Relaxed structures: Ba2ZrTiO6

In Ba2ZrTiO6, one Zr atom in 4 was replaced by Sc, Nb or La. All runs used one cell of 40 atoms, in which the atoms and the lattice relaxed.

Ba2ZrTiO6 (Fm-3m), relaxed in PBEsol:
{"group": "Fm-3m", "cell": {"a": 8.142}, "sites": [["Ba", "8c", 0.25, 0.25, 0.25], ["O", "24e", 0, 0, 0.2427], ["Ti", "4a", 0, 0, 0], ["Zr", "4b", 0, 0, 0.5]]}

Sc substituting for Zr in Ba2ZrTiO6 (Fm-3m), 1 in 4, spin-polarized, relaxed in PBEsol:
{"group": "Pm-3m", "cell": {"a": 8.138}, "sites": [["Ba", "8g", 0.2473, 0.2473, 0.2473], ["O", "6e", 0, 0, 0.2596], ["O", "6f", 0.2573, 0.5, 0.5], ["O", "12h", 0, 0.2433, 0.5], ["Sc", "1a", 0, 0, 0], ["Ti", "1b", 0.5, 0.5, 0.5], ["Ti", "3d", 0, 0, 0.5], ["Zr", "3c", 0, 0.5, 0.5]]}

Sc substituting for Zr in Ba2ZrTiO6 (Fm-3m), 1 in 4, spin-polarized, relaxed in r2SCAN:
{"group": "Pm-3m", "cell": {"a": 8.188}, "sites": [["Ba", "8g", 0.2474, 0.2474, 0.2474], ["O", "6e", 0, 0, 0.2601], ["O", "6f", 0.2574, 0.5, 0.5], ["O", "12h", 0, 0.2433, 0.5], ["Sc", "1a", 0, 0, 0], ["Ti", "1b", 0.5, 0.5, 0.5], ["Ti", "3d", 0, 0, 0.5], ["Zr", "3c", 0, 0.5, 0.5]]}

Nb substituting for Zr in Ba2ZrTiO6 (Fm-3m), 1 in 4, spin-polarized, relaxed in PBEsol:
{"group": "R3m", "cell": {"a": 11.483, "c": 14.064}, "sites": [["Ba", "3a", 0, 0, 0.2492], ["Ba", "3a", 0, 0, 0.7501], ["Ba", "9b", 0.0006, 0.5003, 0.7495], ["Ba", "9b", 0.167, 0.3339, 0.5831], ["Nb", "3a", 0, 0, 0.4995], ["O", "9b", 0.0811, 0.1622, 0.9186], ["O", "9b", 0.0827, 0.1654, 0.417], ["O", "9b", 0.1622, 0.0811, 0.0808], ["O", "9b", 0.1655, 0.0827, 0.5824], ["O", "18c", 0.0055, 0.2528, 0.2524], ["O", "18c", 0.0861, 0.4139, 0.4136], ["Ti", "3a", 0, 0, 0.9996], ["Ti", "9b", 0.1668, 0.3335, 0.3329], ["Zr", "9b", 0.1667, 0.3334, 0.833]]}

Nb substituting for Zr in Ba2ZrTiO6 (Fm-3m), 1 in 4, spin-polarized, relaxed in r2SCAN:
{"group": "R3m", "cell": {"a": 11.554, "c": 14.151}, "sites": [["Ba", "3a", 0, 0, 0.2493], ["Ba", "3a", 0, 0, 0.75], ["Ba", "9b", 0.0005, 0.5002, 0.7495], ["Ba", "9b", 0.1669, 0.3339, 0.5831], ["Nb", "3a", 0, 0, 0.4993], ["O", "9b", 0.0811, 0.1623, 0.9185], ["O", "9b", 0.0825, 0.1649, 0.4173], ["O", "9b", 0.1623, 0.0811, 0.0808], ["O", "9b", 0.1653, 0.0827, 0.5824], ["O", "18c", 0.0056, 0.2528, 0.2525], ["O", "18c", 0.0861, 0.4139, 0.4136], ["Ti", "3a", 0, 0, 0.9996], ["Ti", "9b", 0.1669, 0.3338, 0.3328], ["Zr", "9b", 0.1667, 0.3334, 0.833]]}

La substituting for Zr in Ba2ZrTiO6 (Fm-3m), 1 in 4, spin-polarized, relaxed in PBEsol:
40
Lattice="-5.8251 0.0017 5.8224 5.8264 0.0022 5.8237 0.0004 8.2363 0.0028" pbc="T T T"
O -1.395 4.107 1.455
O 1.356 4.303 1.659
O 0.092 2.12 2.867
Ti 0.016 4.089 2.949
Ba -2.889 6.21 2.911
Zr -0.001 8.236 2.943
Ba 2.937 2.044 2.977
O -0.073 6.164 2.988
Ba 2.91 6.204 2.988
O -1.399 4.047 4.171
O 4.328 0.022 4.444
O -1.455 0.109 4.411
O 1.368 4.134 4.41
O -4.336 8.172 4.399
O 1.519 8.232 4.421
Ti 2.914 0.005 5.848
O -3.025 1.868 5.821
Ba 5.786 2.043 5.826
La -2.916 4.127 5.849
Ba 0.039 6.219 5.836
O 2.93 6.249 5.839
O -2.754 6.379 5.753
Ti -2.924 0.002 5.88
Ba 0.034 2.031 5.855
O 2.876 1.995 5.852
Zr 2.923 4.121 5.851
Ba 5.781 6.195 5.859
O 1.488 8.211 7.238
O 4.312 0.025 7.258
O -1.502 0.051 7.28
O -4.337 8.151 7.25
O -1.298 3.993 7.415
O 1.458 4.149 7.385
Ba 2.911 2.03 8.735
Ti 0.021 4.155 8.737
O -0.063 6.124 8.728
Zr 0.008 0.009 8.762
O 0.054 2.08 8.777
O -1.496 4.099 10.149
O 1.217 4.143 10.17
